Relaxed structures: WMo2Se2Te4

Biaxial strain was applied to WMo2Se2Te4 in the (0001) plane. Positive strain is tensile. Indices refer to the conventional cell of the ordered crystal (P3m1). The atoms and the rest of the lattice relaxed, so that the only stress is the imposed one.

WMo2Se2Te4 (P3m1), relaxed in r2SCAN+rVV10+SOC (our DFT code):
{"group": "P3m1", "cell": {"a": 3.452, "c": 21.476}, "sites": [["Mo", "1a", 0, 0, 0.3475], ["Mo", "1b", "1/3", "2/3", 0.6821], ["Se", "1b", "1/3", "2/3", 0.0745], ["Se", "1b", "1/3", "2/3", 0.9241], ["Te", "1a", 0, 0, 0.5969], ["Te", "1a", 0, 0, 0.7672], ["Te", "1b", "1/3", "2/3", 0.2624], ["Te", "1b", "1/3", "2/3", 0.4327], ["W", "1a", 0, 0, 0.9994]]}

WMo2Se2Te4 (P3m1), relaxed in optB88-vdW (CP2K):
{"group": "P3m1", "cell": {"a": 3.52, "c": 21.683}, "sites": [["Mo", "1a", 0, 0, 0.3458], ["Mo", "1b", "1/3", "2/3", 0.6824], ["Se", "1b", "1/3", "2/3", 0.0758], ["Se", "1b", "1/3", "2/3", 0.9256], ["Te", "1a", 0, 0, 0.5968], ["Te", "1a", 0, 0, 0.768], ["Te", "1b", "1/3", "2/3", 0.2602], ["Te", "1b", "1/3", "2/3", 0.4314], ["W", "1a", 0, 0, 0.0007]]}

WMo2Se2Te4 (P3m1), -2% biaxial strain in the (0001) plane, relaxed in r2SCAN+rVV10 (our DFT code):
{"group": "P3m1", "cell": {"a": 3.382, "c": 21.676}, "sites": [["Mo", "1a", 0, 0, 0.347], ["Mo", "1b", "1/3", "2/3", 0.6822], ["Se", "1b", "1/3", "2/3", 0.0753], ["Se", "1b", "1/3", "2/3", 0.9242], ["Te", "1a", 0, 0, 0.5965], ["Te", "1a", 0, 0, 0.7678], ["Te", "1b", "1/3", "2/3", 0.2613], ["Te", "1b", "1/3", "2/3", 0.4327], ["W", "1a", 0, 0, 0.9998]]}

WMo2Se2Te4 (P3m1), -2% biaxial strain in the (0001) plane, relaxed in rVV10 (our DFT code):
{"group": "P3m1", "cell": {"a": 3.437, "c": 21.662}, "sites": [["Mo", "1a", 0, 0, 0.3454], ["Mo", "1b", "1/3", "2/3", 0.6825], ["Se", "1b", "1/3", "2/3", 0.0781], ["Se", "1b", "1/3", "2/3", 0.9241], ["Te", "1a", 0, 0, 0.5953], ["Te", "1a", 0, 0, 0.7696], ["Te", "1b", "1/3", "2/3", 0.2582], ["Te", "1b", "1/3", "2/3", 0.4325], ["W", "1a", 0, 0, 0.0011]]}

WMo2Se2Te4 (P3m1), -2% biaxial strain in the (0001) plane, relaxed in LDA (GPAW):
{"group": "P3m1", "cell": {"a": 3.316, "c": 21.169}, "sites": [["Mo", "1a", 0, 0, 0.35], ["Mo", "1b", "1/3", "2/3", 0.6817], ["Se", "1b", "1/3", "2/3", 0.0746], ["Se", "1b", "1/3", "2/3", 0.9197], ["Te", "1a", 0, 0, 0.5942], ["Te", "1a", 0, 0, 0.7691], ["Te", "1b", "1/3", "2/3", 0.2627], ["Te", "1b", "1/3", "2/3", 0.4375], ["W", "1a", 0, 0, 0.9972]]}

WMo2Se2Te4 (P3m1), -2% biaxial strain in the (0001) plane, relaxed in r2SCAN+rVV10+SOC (our DFT code):
{"group": "P3m1", "cell": {"a": 3.383, "c": 21.664}, "sites": [["Mo", "1a", 0, 0, 0.347], ["Mo", "1b", "1/3", "2/3", 0.6822], ["Se", "1b", "1/3", "2/3", 0.0753], ["Se", "1b", "1/3", "2/3", 0.9242], ["Te", "1a", 0, 0, 0.5964], ["Te", "1a", 0, 0, 0.7679], ["Te", "1b", "1/3", "2/3", 0.2613], ["Te", "1b", "1/3", "2/3", 0.4328], ["W", "1a", 0, 0, 0.9998]]}

WMo2Se2Te4 (P3m1), -2% biaxial strain in the (0001) plane, relaxed in SCAN+rVV10 (VASP):
{"group": "P3m1", "cell": {"a": 3.353, "c": 21.836}, "sites": [["Mo", "1a", 0, 0, 0.3463], ["Mo", "1b", "1/3", "2/3", 0.6834], ["Se", "1b", "1/3", "2/3", 0.0743], ["Se", "1b", "1/3", "2/3", 0.9241], ["Te", "1a", 0, 0, 0.5983], ["Te", "1a", 0, 0, 0.7685], ["Te", "1b", "1/3", "2/3", 0.2612], ["Te", "1b", "1/3", "2/3", 0.4315], ["W", "1a", 0, 0, 0.9992]]}

WMo2Se2Te4 (P3m1), -2% biaxial strain in the (0001) plane, relaxed in optB88-vdW (CP2K):
{"group": "P3m1", "cell": {"a": 3.449, "c": 21.879}, "sites": [["Mo", "1a", 0, 0, 0.3454], ["Mo", "1b", "1/3", "2/3", 0.6824], ["Se", "1b", "1/3", "2/3", 0.0765], ["Se", "1b", "1/3", "2/3", 0.9257], ["Te", "1a", 0, 0, 0.5963], ["Te", "1a", 0, 0, 0.7685], ["Te", "1b", "1/3", "2/3", 0.2593], ["Te", "1b", "1/3", "2/3", 0.4315], ["W", "1a", 0, 0, 0.0011]]}

WMo2Se2Te4 (P3m1), -1% biaxial strain in the (0001) plane, relaxed in r2SCAN+rVV10 (our DFT code):
{"group": "P3m1", "cell": {"a": 3.417, "c": 21.582}, "sites": [["Mo", "1a", 0, 0, 0.3472], ["Mo", "1b", "1/3", "2/3", 0.6821], ["Se", "1b", "1/3", "2/3", 0.0749], ["Se", "1b", "1/3", "2/3", 0.9242], ["Te", "1a", 0, 0, 0.5967], ["Te", "1a", 0, 0, 0.7675], ["Te", "1b", "1/3", "2/3", 0.2619], ["Te", "1b", "1/3", "2/3", 0.4327], ["W", "1a", 0, 0, 0.9996]]}

WMo2Se2Te4 (P3m1), -1% biaxial strain in the (0001) plane, relaxed in rVV10 (our DFT code):
{"group": "P3m1", "cell": {"a": 3.472, "c": 21.555}, "sites": [["Mo", "1a", 0, 0, 0.3456], ["Mo", "1b", "1/3", "2/3", 0.6824], ["Se", "1b", "1/3", "2/3", 0.0777], ["Se", "1b", "1/3", "2/3", 0.9241], ["Te", "1a", 0, 0, 0.5955], ["Te", "1a", 0, 0, 0.7693], ["Te", "1b", "1/3", "2/3", 0.2587], ["Te", "1b", "1/3", "2/3", 0.4326], ["W", "1a", 0, 0, 0.0009]]}

WMo2Se2Te4 (P3m1), -1% biaxial strain in the (0001) plane, relaxed in LDA (GPAW):
{"group": "P3m1", "cell": {"a": 3.35, "c": 21.075}, "sites": [["Mo", "1a", 0, 0, 0.3504], ["Mo", "1b", "1/3", "2/3", 0.6816], ["Se", "1b", "1/3", "2/3", 0.0741], ["Se", "1b", "1/3", "2/3", 0.9196], ["Te", "1a", 0, 0, 0.5945], ["Te", "1a", 0, 0, 0.7687], ["Te", "1b", "1/3", "2/3", 0.2633], ["Te", "1b", "1/3", "2/3", 0.4376], ["W", "1a", 0, 0, 0.997]]}

WMo2Se2Te4 (P3m1), -1% biaxial strain in the (0001) plane, relaxed in r2SCAN+rVV10+SOC (our DFT code):
{"group": "P3m1", "cell": {"a": 3.417, "c": 21.569}, "sites": [["Mo", "1a", 0, 0, 0.3473], ["Mo", "1b", "1/3", "2/3", 0.6821], ["Se", "1b", "1/3", "2/3", 0.0749], ["Se", "1b", "1/3", "2/3", 0.9242], ["Te", "1a", 0, 0, 0.5966], ["Te", "1a", 0, 0, 0.7675], ["Te", "1b", "1/3", "2/3", 0.2618], ["Te", "1b", "1/3", "2/3", 0.4328], ["W", "1a", 0, 0, 0.9996]]}

WMo2Se2Te4 (P3m1), -1% biaxial strain in the (0001) plane, relaxed in SCAN+rVV10 (VASP):
{"group": "P3m1", "cell": {"a": 3.388, "c": 21.674}, "sites": [["Mo", "1a", 0, 0, 0.3468], ["Mo", "1b", "1/3", "2/3", 0.6817], ["Se", "1b", "1/3", "2/3", 0.0754], ["Se", "1b", "1/3", "2/3", 0.9252], ["Te", "1a", 0, 0, 0.5967], ["Te", "1a", 0, 0, 0.7669], ["Te", "1b", "1/3", "2/3", 0.2619], ["Te", "1b", "1/3", "2/3", 0.432], ["W", "1a", 0, 0, 0.0003]]}

WMo2Se2Te4 (P3m1), -1% biaxial strain in the (0001) plane, relaxed in optB88-vdW (CP2K):
{"group": "P3m1", "cell": {"a": 3.484, "c": 21.781}, "sites": [["Mo", "1a", 0, 0, 0.3457], ["Mo", "1b", "1/3", "2/3", 0.6824], ["Se", "1b", "1/3", "2/3", 0.0761], ["Se", "1b", "1/3", "2/3", 0.9256], ["Te", "1a", 0, 0, 0.5966], ["Te", "1a", 0, 0, 0.7682], ["Te", "1b", "1/3", "2/3", 0.2599], ["Te", "1b", "1/3", "2/3", 0.4316], ["W", "1a", 0, 0, 0.0008]]}

WMo2Se2Te4 (P3m1), +1% biaxial strain in the (0001) plane, relaxed in r2SCAN+rVV10 (our DFT code):
{"group": "P3m1", "cell": {"a": 3.486, "c": 21.395}, "sites": [["Mo", "1a", 0, 0, 0.3478], ["Mo", "1b", "1/3", "2/3", 0.682], ["Se", "1b", "1/3", "2/3", 0.0741], ["Se", "1b", "1/3", "2/3", 0.9241], ["Te", "1a", 0, 0, 0.5972], ["Te", "1a", 0, 0, 0.7669], ["Te", "1b", "1/3", "2/3", 0.2629], ["Te", "1b", "1/3", "2/3", 0.4327], ["W", "1a", 0, 0, 0.9991]]}

WMo2Se2Te4 (P3m1), +1% biaxial strain in the (0001) plane, relaxed in rVV10 (our DFT code):
{"group": "P3m1", "cell": {"a": 3.542, "c": 21.344}, "sites": [["Mo", "1a", 0, 0, 0.3461], ["Mo", "1b", "1/3", "2/3", 0.6823], ["Se", "1b", "1/3", "2/3", 0.077], ["Se", "1b", "1/3", "2/3", 0.924], ["Te", "1a", 0, 0, 0.5958], ["Te", "1a", 0, 0, 0.7687], ["Te", "1b", "1/3", "2/3", 0.2596], ["Te", "1b", "1/3", "2/3", 0.4326], ["W", "1a", 0, 0, 0.0005]]}

WMo2Se2Te4 (P3m1), +1% biaxial strain in the (0001) plane, relaxed in LDA (GPAW):
{"group": "P3m1", "cell": {"a": 3.418, "c": 20.87}, "sites": [["Mo", "1a", 0, 0, 0.3507], ["Mo", "1b", "1/3", "2/3", 0.6815], ["Se", "1b", "1/3", "2/3", 0.0736], ["Se", "1b", "1/3", "2/3", 0.9198], ["Te", "1a", 0, 0, 0.5948], ["Te", "1a", 0, 0, 0.7681], ["Te", "1b", "1/3", "2/3", 0.2642], ["Te", "1b", "1/3", "2/3", 0.4375], ["W", "1a", 0, 0, 0.9968]]}

WMo2Se2Te4 (P3m1), +1% biaxial strain in the (0001) plane, relaxed in r2SCAN+rVV10+SOC (our DFT code):
{"group": "P3m1", "cell": {"a": 3.486, "c": 21.384}, "sites": [["Mo", "1a", 0, 0, 0.3478], ["Mo", "1b", "1/3", "2/3", 0.682], ["Se", "1b", "1/3", "2/3", 0.0742], ["Se", "1b", "1/3", "2/3", 0.9241], ["Te", "1a", 0, 0, 0.5971], ["Te", "1a", 0, 0, 0.7669], ["Te", "1b", "1/3", "2/3", 0.2629], ["Te", "1b", "1/3", "2/3", 0.4327], ["W", "1a", 0, 0, 0.9992]]}

WMo2Se2Te4 (P3m1), +1% biaxial strain in the (0001) plane, relaxed in SCAN+rVV10 (VASP):
{"group": "P3m1", "cell": {"a": 3.456, "c": 21.469}, "sites": [["Mo", "1a", 0, 0, 0.348], ["Mo", "1b", "1/3", "2/3", 0.6811], ["Se", "1b", "1/3", "2/3", 0.0746], ["Se", "1b", "1/3", "2/3", 0.925], ["Te", "1a", 0, 0, 0.5964], ["Te", "1a", 0, 0, 0.7657], ["Te", "1b", "1/3", "2/3", 0.2634], ["Te", "1b", "1/3", "2/3", 0.4326], ["W", "1a", 0, 0, 0.9999]]}

WMo2Se2Te4 (P3m1), +1% biaxial strain in the (0001) plane, relaxed in optB88-vdW (CP2K):
{"group": "P3m1", "cell": {"a": 3.555, "c": 21.593}, "sites": [["Mo", "1a", 0, 0, 0.3461], ["Mo", "1b", "1/3", "2/3", 0.6823], ["Se", "1b", "1/3", "2/3", 0.0755], ["Se", "1b", "1/3", "2/3", 0.9256], ["Te", "1a", 0, 0, 0.597], ["Te", "1a", 0, 0, 0.7676], ["Te", "1b", "1/3", "2/3", 0.2607], ["Te", "1b", "1/3", "2/3", 0.4314], ["W", "1a", 0, 0, 0.0006]]}

WMo2Se2Te4 (P3m1), +2% biaxial strain in the (0001) plane, relaxed in r2SCAN+rVV10 (our DFT code):
{"group": "P3m1", "cell": {"a": 3.52, "c": 21.307}, "sites": [["Mo", "1a", 0, 0, 0.348], ["Mo", "1b", "1/3", "2/3", 0.682], ["Se", "1b", "1/3", "2/3", 0.0738], ["Se", "1b", "1/3", "2/3", 0.9241], ["Te", "1a", 0, 0, 0.5974], ["Te", "1a", 0, 0, 0.7665], ["Te", "1b", "1/3", "2/3", 0.2635], ["Te", "1b", "1/3", "2/3", 0.4326], ["W", "1a", 0, 0, 0.999]]}

WMo2Se2Te4 (P3m1), +2% biaxial strain in the (0001) plane, relaxed in rVV10 (our DFT code):
{"group": "P3m1", "cell": {"a": 3.577, "c": 21.246}, "sites": [["Mo", "1a", 0, 0, 0.3463], ["Mo", "1b", "1/3", "2/3", 0.6822], ["Se", "1b", "1/3", "2/3", 0.0768], ["Se", "1b", "1/3", "2/3", 0.924], ["Te", "1a", 0, 0, 0.5959], ["Te", "1a", 0, 0, 0.7684], ["Te", "1b", "1/3", "2/3", 0.2601], ["Te", "1b", "1/3", "2/3", 0.4326], ["W", "1a", 0, 0, 0.0005]]}

WMo2Se2Te4 (P3m1), +2% biaxial strain in the (0001) plane, relaxed in LDA (GPAW):
{"group": "P3m1", "cell": {"a": 3.451, "c": 20.778}, "sites": [["Mo", "1a", 0, 0, 0.351], ["Mo", "1b", "1/3", "2/3", 0.6814], ["Se", "1b", "1/3", "2/3", 0.0732], ["Se", "1b", "1/3", "2/3", 0.9198], ["Te", "1a", 0, 0, 0.5949], ["Te", "1a", 0, 0, 0.7678], ["Te", "1b", "1/3", "2/3", 0.2647], ["Te", "1b", "1/3", "2/3", 0.4375], ["W", "1a", 0, 0, 0.9966]]}

WMo2Se2Te4 (P3m1), +2% biaxial strain in the (0001) plane, relaxed in r2SCAN+rVV10+SOC (our DFT code):
{"group": "P3m1", "cell": {"a": 3.521, "c": 21.293}, "sites": [["Mo", "1a", 0, 0, 0.348], ["Mo", "1b", "1/3", "2/3", 0.6819], ["Se", "1b", "1/3", "2/3", 0.0739], ["Se", "1b", "1/3", "2/3", 0.9241], ["Te", "1a", 0, 0, 0.5973], ["Te", "1a", 0, 0, 0.7666], ["Te", "1b", "1/3", "2/3", 0.2634], ["Te", "1b", "1/3", "2/3", 0.4327], ["W", "1a", 0, 0, 0.999]]}

WMo2Se2Te4 (P3m1), +2% biaxial strain in the (0001) plane, relaxed in SCAN+rVV10 (VASP):
{"group": "P3m1", "cell": {"a": 3.49, "c": 21.38}, "sites": [["Mo", "1a", 0, 0, 0.348], ["Mo", "1b", "1/3", "2/3", 0.6809], ["Se", "1b", "1/3", "2/3", 0.0746], ["Se", "1b", "1/3", "2/3", 0.9253], ["Te", "1a", 0, 0, 0.5966], ["Te", "1a", 0, 0, 0.7653], ["Te", "1b", "1/3", "2/3", 0.2637], ["Te", "1b", "1/3", "2/3", 0.4324], ["W", "1a", 0, 0, 0]]}

WMo2Se2Te4 (P3m1), +2% biaxial strain in the (0001) plane, relaxed in optB88-vdW (CP2K):
{"group": "P3m1", "cell": {"a": 3.59, "c": 21.491}, "sites": [["Mo", "1a", 0, 0, 0.3463], ["Mo", "1b", "1/3", "2/3", 0.6823], ["Se", "1b", "1/3", "2/3", 0.0752], ["Se", "1b", "1/3", "2/3", 0.9255], ["Te", "1a", 0, 0, 0.5972], ["Te", "1a", 0, 0, 0.7674], ["Te", "1b", "1/3", "2/3", 0.2611], ["Te", "1b", "1/3", "2/3", 0.4314], ["W", "1a", 0, 0, 0.0004]]}

WMo2Se2Te4 (P3m1), +2% biaxial strain in the (0001) plane, other dimensions held, relaxed in r2SCAN+rVV10 (our DFT code):
{"group": "P3m1", "cell": {"a": 3.52, "c": 21.493}, "sites": [["Mo", "1a", 0, 0, 0.3485], ["Mo", "1b", "1/3", "2/3", 0.6819], ["Se", "1b", "1/3", "2/3", 0.0727], ["Se", "1b", "1/3", "2/3", 0.9243], ["Te", "1a", 0, 0, 0.598], ["Te", "1a", 0, 0, 0.7658], ["Te", "1b", "1/3", "2/3", 0.2646], ["Te", "1b", "1/3", "2/3", 0.4324], ["W", "1a", 0, 0, 0.9985]]}

WMo2Se2Te4 (P3m1), +2% biaxial strain in the (0001) plane, other dimensions held, relaxed in rVV10 (our DFT code):
{"group": "P3m1", "cell": {"a": 3.577, "c": 21.45}, "sites": [["Mo", "1a", 0, 0, 0.3465], ["Mo", "1b", "1/3", "2/3", 0.6822], ["Se", "1b", "1/3", "2/3", 0.0759], ["Se", "1b", "1/3", "2/3", 0.9245], ["Te", "1a", 0, 0, 0.5967], ["Te", "1a", 0, 0, 0.7677], ["Te", "1b", "1/3", "2/3", 0.261], ["Te", "1b", "1/3", "2/3", 0.4321], ["W", "1a", 0, 0, 0.0002]]}

WMo2Se2Te4 (P3m1), +2% biaxial strain in the (0001) plane, other dimensions held, relaxed in LDA (GPAW):
{"group": "P3m1", "cell": {"a": 3.451, "c": 20.975}, "sites": [["Mo", "1a", 0, 0, 0.352], ["Mo", "1b", "1/3", "2/3", 0.6813], ["Se", "1b", "1/3", "2/3", 0.0715], ["Se", "1b", "1/3", "2/3", 0.9195], ["Te", "1a", 0, 0, 0.5956], ["Te", "1a", 0, 0, 0.767], ["Te", "1b", "1/3", "2/3", 0.2665], ["Te", "1b", "1/3", "2/3", 0.4377], ["W", "1a", 0, 0, 0.9956]]}

WMo2Se2Te4 (P3m1), +2% biaxial strain in the (0001) plane, other dimensions held, relaxed in r2SCAN+rVV10+SOC (our DFT code):
{"group": "P3m1", "cell": {"a": 3.521, "c": 21.479}, "sites": [["Mo", "1a", 0, 0, 0.3484], ["Mo", "1b", "1/3", "2/3", 0.6819], ["Se", "1b", "1/3", "2/3", 0.0728], ["Se", "1b", "1/3", "2/3", 0.9243], ["Te", "1a", 0, 0, 0.5979], ["Te", "1a", 0, 0, 0.7659], ["Te", "1b", "1/3", "2/3", 0.2645], ["Te", "1b", "1/3", "2/3", 0.4325], ["W", "1a", 0, 0, 0.9986]]}

WMo2Se2Te4 (P3m1), +2% biaxial strain in the (0001) plane, other dimensions held, relaxed in SCAN+rVV10 (VASP):
{"group": "P3m1", "cell": {"a": 3.49, "c": 21.571}, "sites": [["Mo", "1a", 0, 0, 0.3493], ["Mo", "1b", "1/3", "2/3", 0.6808], ["Se", "1b", "1/3", "2/3", 0.0728], ["Se", "1b", "1/3", "2/3", 0.9248], ["Te", "1a", 0, 0, 0.5972], ["Te", "1a", 0, 0, 0.7644], ["Te", "1b", "1/3", "2/3", 0.2657], ["Te", "1b", "1/3", "2/3", 0.4329], ["W", "1a", 0, 0, 0.9988]]}

WMo2Se2Te4 (P3m1), +2% biaxial strain in the (0001) plane, other dimensions held, relaxed in optB88-vdW (CP2K):
{"group": "P3m1", "cell": {"a": 3.59, "c": 21.682}, "sites": [["Mo", "1a", 0, 0, 0.3464], ["Mo", "1b", "1/3", "2/3", 0.6823], ["Se", "1b", "1/3", "2/3", 0.0745], ["Se", "1b", "1/3", "2/3", 0.926], ["Te", "1a", 0, 0, 0.5978], ["Te", "1a", 0, 0, 0.7667], ["Te", "1b", "1/3", "2/3", 0.2619], ["Te", "1b", "1/3", "2/3", 0.4309], ["W", "1a", 0, 0, 0.0003]]}
